Pb4HfZrTi2O12 (I4mm)

Pb4HfZrTi2O12 was modelled from Pb2ZrTiO6 (P4mm; itself made from PbTiO3 by substitution) by replacing 50% of the Zr by Hf in an ordered pattern.

The geometry is from PBEsol (VASP, 520 eV cutoff) under symmetry constraints. Single-point runs followed with the hybrid HSE06 (VASP) and mBJ (VASP). Values from the machine-learned potential SevenNet-l3i5 follow a separate relaxation.

Computing times, on virtual CPUs of a shared server
Method | k-points | One run
PBEsol (VASP) | 4×4×4 | 3.8 min on 6 CPUs
mBJ (VASP) | 4×4×4 | 49 min on 2 CPUs
HSE06 (VASP) | 2×2×2 | 13 min on 8 CPUs
SevenNet-l3i5 | n/a | 2 s on 1 CPU
One run is the wall time to compute the 20-atom cell from scratch, at fixed geometry with those k-points, plus any analysis of its bands, orbitals and charges, which differs between methods.

Spin-orbit coupling is left out of the properties listed below, though the crystal holds Pb.

The crystal is tetragonal, I4mm (No. 107), with a = 7.965 Å, c = 8.449 Å. Its sites are O 8d (0, 0.257, 0.746), 8d (0, 0.258, 0.245), 4b (0, 1/2, 0.498), 2a (0, 0, 0.015), 2a (0, 0, 0.518); Ti 4b (0, 1/2, 0.289); Hf 2a (0, 0, 0.780); Zr 2a (0, 0, 0.282); Pb 8c (0.249, 0.249, 0.061). Hf has 6 O at 1.98 to 2.22 Å; Zr has 6 O at 1.99 to 2.26 Å; Ti has 5 O at 1.76 to 1.97 Å.

Band gap (eV): PBEsol gives 2.37, HSE06 gives 3.53, mBJ gives 3.18
Formation energy (eV/atom): PBEsol gives −2.514, SevenNet-l3i5 gives −2.409
Volume per atom (Å³): PBEsol gives 13.40, SevenNet-l3i5 gives 14.15
Bulk modulus (GPa): SevenNet-l3i5 gives 90
Harmonic-mean hole mass (m_e): PBEsol gives 0.52, mBJ gives 0.63

In PBEsol the gap is direct in this ordered cell; the valence edge is mainly O p and Pb s; the conduction edge is mainly Ti d.

At 0 K, SevenNet-l3i5 finds no imaginary vibration at the zone centre.